Relaxed structures: SrFe2As2

One point defect at a time was put into SrFe2As2: As vacancy; Sr vacancy. The perfect cell has 25 atoms. Its lattice was held, and the atoms relaxed.

A neutral Sr vacancy in SrFe2As2 (I4/mmm), 25-atom cell, spin-polarized, relaxed in PBE (VASP) (doubtful):
{"group": "I4/m", "cell": {"a": 8.873, "c": 11.614}, "sites": [["As", "4e", 0, 0, 0.3554], ["As", "16i", 0.0987, 0.7034, 0.1471], ["Fe", "4d", 0, 0.5, 0.25], ["Fe", "16i", 0.1001, 0.2002, 0.2531], ["Sr", "8h", 0.1098, 0.6951, 0.5]]}
